Sb2Cr4O11 (C2/m)

The starting structure is that of Bi2Ti4O11 (C2/m), with Ti replaced by Cr, and Bi replaced by Sb.

Method
VASP relaxed the atoms and the lattice in PBE+U, with PBE PAW potentials (O, Cr_pv, Sb), a 520 eV cutoff, Gaussian smearing of 0.05 eV, U = 3.7 eV on Cr d and 6×6×6 k-points along the computed cell's own vectors. r2SCAN was run once at that geometry, with no U, from the same starting spins. Its potential for Cr has the 3p shell in the core. The spins are collinear and spin–orbit coupling is left out, so no moment has an orbital part. An atom's moment is the part within a sphere round it, so the atoms' moments needn't add up to the cell's. In a test, such moments on V to Ni lay typically 0.2 to 0.4 μB from measured ordered moments. In a test, a search of spin orders like the one below ended with antiparallel spins for three in four known antiferromagnets, and with parallel ones for seven in eight ferromagnets.

Computing times, on virtual CPUs of a shared Intel Xeon server
Method | k-points | Work | Runs | Total CPU time
PBE+U (VASP) | 6×6×6 | 1 cell of 17 atoms, relaxed | 7 | 11 h
r2SCAN (VASP) | 6×6×6 | 1 cell of 17 atoms, fixed geometry | 1 | 75 min
A total includes any relaxation, mostly from another method's geometry, and further runs for band edges, spin states, other properties or references, whose cells and meshes can differ.

A machine-learned potential finds that the relaxed structure, once disturbed, distorts and gains about 18 meV per atom or more. In a metal, r2SCAN tends to overstate moments. The PBE+U formation energy is against the pure elements, each relaxed by the same method but with no U on Cr. It includes the fitted corrections of Wang et al. (2021) that the Materials Project uses: −0.687 eV for each O and −1.999 eV for each Cr. In a test on known compounds, such values lay typically 0.05 eV per atom from measured enthalpies, and over 0.18 in one case of ten. It doesn't show whether the crystal is stable against other compounds.

Structure
The crystal is monoclinic, C2/m (No. 12), with a = 14.388 Å, b = 3.783 Å, c = 9.897 Å, β = 132.0°. These and the sites are of the conventional cell, and the computed one has 17 atoms.

Element | Site | Position | Spin moment in PBE+U (μB) | Spin moment in r2SCAN (μB)
O | 4i | 0.7080, 0, 0.0483 | −0.04 | −0.03
O | 4i | 0.3617, 0, 0.6285 | −0.32 | −0.30
O | 4i | 0.4328, 0, 0.3245 | −0.06 | −0.04
O | 4i | 0.2003, 0, 0.2420 | −0.12 | −0.05
O | 4i | 0.1451, 0, 0.5838 | −0.10 | −0.04
O | 2b | 0, 1/2, 0 | −0.28 | −0.14
Cr | 4i | 0.3760, 0, 0.4636 | 2.30 | 2.19
Cr | 4i | 0.6649, 0, 0.2118 | 2.47 | 2.26
Sb | 4i | 0.1122, 0, 0.8415 | 0.00 | 0.01

Results
Net spin moment of the 17-atom cell: PBE+U gives 8.00 μB, r2SCAN gives 8.00 μB
Formation energy: PBE+U gives −1.845 eV/atom
Volume: PBE+U gives 11.77 Å³ per atom

In PBE+U the state given has parallel spins, and no gap or one of under 0.1 eV. Its spins started with sizes of 4 μB on Cr. The crystal was first relaxed from a start with parallel spins, and two other patterns of signs were then tried at that geometry. The first state is the one given. The nearest other had antiparallel spins that cancel, and lay 53 meV per atom of Cr above it. An order that wasn't tried may lie lower. The relaxation kept the symmetry of the atoms and their starting spins. Any distortions of under 0.02 Å were then averaged out.